Relaxed structures: PbCdTe2

One point defect at a time was put into PbCdTe2: Cd-on-Pb antisite; Te-on-Pb antisite. The perfect cell has 28 atoms. Its lattice was held, and the atoms relaxed.

A neutral Cd-on-Pb antisite in PbCdTe2 (R-3m), 28-atom cell, relaxed in PBEsol (VASP):
{"group": "R-3", "cell": {"a": 11.657, "c": 21.478}, "sites": [["Cd", "3a", 0, 0, 0], ["Cd", "3b", 0, 0, 0.5], ["Cd", "18f", 0.0418, 0.2385, 0.1688], ["Pb", "18f", 0.0508, 0.2408, 0.6664], ["Te", "6c", 0, 0, 0.2441], ["Te", "18f", 0.0451, 0.2273, 0.9116], ["Te", "18f", 0.0504, 0.2402, 0.4244]]}

A neutral Te-on-Pb antisite in PbCdTe2 (R-3m), 28-atom cell, relaxed in PBEsol (VASP):
{"group": "R-3", "cell": {"a": 11.657, "c": 21.478}, "sites": [["Cd", "3b", 0, 0, 0.5], ["Cd", "18f", 0.0467, 0.2389, 0.168], ["Pb", "18f", 0.0473, 0.2382, 0.6664], ["Te", "3a", 0, 0, 0], ["Te", "6c", 0, 0, 0.2451], ["Te", "18f", 0.047, 0.2331, 0.9096], ["Te", "18f", 0.0491, 0.2386, 0.4238]]}
